MoPI (R3m)

This crystal was derived from MoPCl (R3m; itself made from WS2 by substitution) by replacing Cl by I.

The geometry is from PBE+D3(BJ) (420 eV cutoff) under symmetry constraints.

Computing times, on virtual CPUs of a shared Intel Xeon (Granite Rapids) server
Method | k-points | One run
PBE+D3(BJ) | 13×13×13 | 76 s on 1 CPU
r2SCAN | 13×13×13 | 64 s on 1 CPU
HSE06+D3(BJ)-ATM | 7×7×7 | 2.2 min on 1 CPU
One run is the wall time to compute the 3-atom cell from scratch, at fixed geometry with those k-points, plus any analysis of its bands, orbitals and charges, which differs between methods.

The density of states is a broadened average over interpolated bands, and can be 20% or more from the value at the Fermi level itself. The formation energy's elemental references include the I2 molecule and orthorhombic P. The Fermi velocity is from interpolated bands, which at times puts it 10 to 20% too low.

The crystal is trigonal (R3m). Its primitive cell in POSCAR format:
MoPI
1.0
1.6745 -2.9002 0
-1.6745 -2.9002 0
0 1.9335 -6.1059
P I Mo
1 1 1
Direct
0.7559 0.7559 0.2677
0.5661 0.5661 0.6983
0.0093 0.0093 0.0279

Property | PBE+D3(BJ)
Formation energy (eV/atom) | −0.153
Volume per atom (Å³) | 19.77
Bulk modulus (GPa) | 74
Density of states at E_F (states/eV per atom) | 0.27
Shear modulus (GPa) | 57
Highest phonon at Γ (cm⁻¹) | 373
Mean Fermi velocity (10⁵ m/s) | 4.3

It has no band gap in PBE+D3(BJ), and the states at the Fermi level are mainly Mo d.

At 0 K, PBE+D3(BJ) finds no imaginary vibration at the zone centre.